Relaxed structures: NbPd6Sn

One point defect at a time was put into NbPd6Sn: Nb vacancy; Pd vacancy (next to 2 Nb, 8 Pd and 2 Sn). The perfect cell has 32 atoms. Its lattice was held, and the atoms relaxed.

NbPd6Sn (P4/mmm), relaxed in PBEsol (VASP):
{"group": "P4/mmm", "cell": {"a": 3.937, "c": 7.916}, "sites": [["Nb", "1a", 0, 0, 0], ["Pd", "1c", 0.5, 0.5, 0], ["Pd", "1d", 0.5, 0.5, 0.5], ["Pd", "4i", 0, 0.5, 0.2394], ["Sn", "1b", 0, 0, 0.5]]}

A neutral Nb vacancy in NbPd6Sn (P4/mmm), 32-atom cell, relaxed in r2SCAN (VASP):
{"group": "I4/mmm", "cell": {"a": 7.938, "c": 15.967}, "sites": [["Nb", "2b", 0, 0, 0.5], ["Nb", "4c", 0, 0.5, 0], ["Pd", "8f", 0.25, 0.25, 0.25], ["Pd", "8h", 0.2481, 0.2481, 0.5], ["Pd", "16n", 0, 0.2488, 0.379], ["Pd", "16n", 0, 0.2529, 0.1197], ["Sn", "4d", 0, 0.5, 0.25], ["Sn", "4e", 0, 0, 0.2455]]}

A neutral Nb vacancy in NbPd6Sn (P4/mmm), 32-atom cell, relaxed in PBEsol (VASP):
{"group": "I4/mmm", "cell": {"a": 7.874, "c": 15.832}, "sites": [["Nb", "2b", 0, 0, 0.5], ["Nb", "4c", 0, 0.5, 0], ["Pd", "8f", 0.25, 0.25, 0.25], ["Pd", "8h", 0.2483, 0.2483, 0.5], ["Pd", "16n", 0, 0.2491, 0.3789], ["Pd", "16n", 0, 0.2521, 0.1197], ["Sn", "4d", 0, 0.5, 0.25], ["Sn", "4e", 0, 0, 0.2458]]}

A neutral Pd vacancy (next to 2 Nb, 8 Pd and 2 Sn) in NbPd6Sn (P4/mmm), 32-atom cell, relaxed in r2SCAN (VASP):
{"group": "Imm2", "cell": {"a": 7.938, "b": 7.938, "c": 15.967}, "sites": [["Nb", "4c", 0.2472, 0, 0.2513], ["Nb", "4c", 0.2494, 0.5, 0.2502], ["Pd", "2a", 0, 0, 0.1291], ["Pd", "2a", 0, 0, 0.63], ["Pd", "2a", 0, 0, 0.8709], ["Pd", "2b", 0, 0.5, 0.1303], ["Pd", "2b", 0, 0.5, 0.3666], ["Pd", "2b", 0, 0.5, 0.6354], ["Pd", "2b", 0, 0.5, 0.8693], ["Pd", "4d", 0, 0.2415, 0.2501], ["Pd", "4d", 0, 0.2467, 0.7515], ["Pd", "4d", 0, 0.2517, 0.5009], ["Pd", "4d", 0, 0.2523, 0.9991], ["Pd", "8e", 0.2466, 0.2449, 0.3697], ["Pd", "8e", 0.25, 0.251, 0.1305], ["Sn", "4c", 0.2417, 0, 0.4961], ["Sn", "4c", 0.2494, 0.5, 0.4998]]}

A neutral Pd vacancy (next to 2 Nb, 8 Pd and 2 Sn) in NbPd6Sn (P4/mmm), 32-atom cell, relaxed in PBEsol (VASP):
{"group": "Imm2", "cell": {"a": 7.874, "b": 7.874, "c": 15.832}, "sites": [["Nb", "4c", 0.2471, 0, 0.2515], ["Nb", "4c", 0.2492, 0.5, 0.2502], ["Pd", "2a", 0, 0, 0.1293], ["Pd", "2a", 0, 0, 0.6299], ["Pd", "2a", 0, 0, 0.8709], ["Pd", "2b", 0, 0.5, 0.1297], ["Pd", "2b", 0, 0.5, 0.3674], ["Pd", "2b", 0, 0.5, 0.6349], ["Pd", "2b", 0, 0.5, 0.8695], ["Pd", "4d", 0, 0.2431, 0.2499], ["Pd", "4d", 0, 0.2472, 0.7514], ["Pd", "4d", 0, 0.2521, 0.501], ["Pd", "4d", 0, 0.2523, 0.9992], ["Pd", "8e", 0.2469, 0.2456, 0.3699], ["Pd", "8e", 0.25, 0.2491, 0.6303], ["Sn", "4c", 0.2413, 0, 0.496], ["Sn", "4c", 0.2496, 0.5, 0.4999]]}
